Monoclinic Zn4VGaO7 from first principles

The starting structure is that of Zn4InGaO7 (P63/mmc), with In replaced by V.

Method
VASP relaxed the atoms and the lattice in PBE+U, with PBE PAW potentials (O, V_pv, Zn, Ga_d), a 520 eV cutoff, Gaussian smearing of 0.05 eV, U = 3.25 eV on V d and 8×8×1 k-points along the computed cell's own vectors. r2SCAN was run once at that geometry, with no U, from the same starting spins. The spins are collinear and spin–orbit coupling is left out, so no moment has an orbital part. An atom's moment is the part within a sphere round it, so the atoms' moments needn't add up to the cell's. In a test, such moments on V to Ni lay typically 0.2 to 0.4 μB from measured ordered moments. In a test, a search of spin orders like the one below ended with antiparallel spins for three in four known antiferromagnets, and with parallel ones for seven in eight ferromagnets.

Computing times, on virtual CPUs of a shared Intel Xeon server
Method | k-points | Work | Runs | Total CPU time
PBE+U (VASP) | 8×8×1 | 1 cell of 26 atoms, relaxed | 11 | 21 h
r2SCAN (VASP) | 8×8×1 | 1 cell of 26 atoms, fixed geometry | 1 | 8.4 h
A total includes any relaxation, mostly from another method's geometry, and further runs for band edges, spin states, other properties or references, whose cells and meshes can differ.

The relaxed crystal lies within 0.1 Å of the higher symmetry P63/mmc. In a test of crystals so near a higher symmetry, about one in twenty had stopped over 1 meV per atom short of its minimum. The PBE+U formation energy is against the pure elements, each relaxed by the same method but with no U on V. It includes the fitted corrections of Wang et al. (2021) that the Materials Project uses: −0.687 eV for each O and −1.700 eV for each V. In a test on known compounds, such values lay typically 0.05 eV per atom from measured enthalpies, and over 0.18 in one case of ten. It doesn't show whether the crystal is stable against other compounds.

Results
Net spin moment of the 26-atom cell: PBE+U gives 4.00 μB, r2SCAN gives 4.00 μB
Formation energy: PBE+U gives −2.002 eV/atom
Volume: PBE+U gives 11.81 Å³ per atom

In PBE+U the state given has parallel spins, and a gap at the computed k-points. Its spins started with sizes of 3 μB on V. The crystal was first relaxed from a start with parallel spins, and one other pattern of signs was then tried at that geometry. The first state was taken further. The other had antiparallel spins that cancel, and lay within 1 meV per atom of V of it, above or below. So small a difference leaves the true order open. While the symmetry was kept, the lowest of these states had partly filled d levels and no gap. So it was relaxed again with no symmetry, which lets the d orbitals fill otherwise. That lowered it by 41 meV per atom, and gave the structure and values here. The orders weren't compared again. Any distortions of under 0.02 Å were then averaged out. The crystal started in the space group P63/mmc and ended in C2/c. That change may belong to this one state at 0 K, and need not be seen in a sample.

Structure
The crystal is monoclinic, C2/c (No. 15), with a = 3.257 Å, b = 5.668 Å, c = 33.249 Å, β = 90.1°. These and the sites are of the conventional cell, and the computed one has 26 atoms.

Element | Site | Position | Spin moment in PBE+U (μB) | Spin moment in r2SCAN (μB)
O | 8f | 0.4966, 0.3348, 0.0289 | −0.02 | −0.04
O | 8f | 0.4982, 0.0023, 0.1089 | 0.00 | 0.00
O | 8f | 0.0008, 0.1657, 0.8108 | 0.00 | 0.00
O | 4e | 0, 0.5022, 1/4 | 0.00 | 0.00
V | 4b | 0, 1/2, 0 | 1.93 | 1.94
Zn | 8f | 0.4980, 0.3349, 0.0888 | 0.00 | 0.00
Zn | 8f | 0.4989, 0.0018, 0.1691 | 0.00 | 0.00
Ga | 4e | 0, 0.1651, 3/4 | 0.00 | 0.00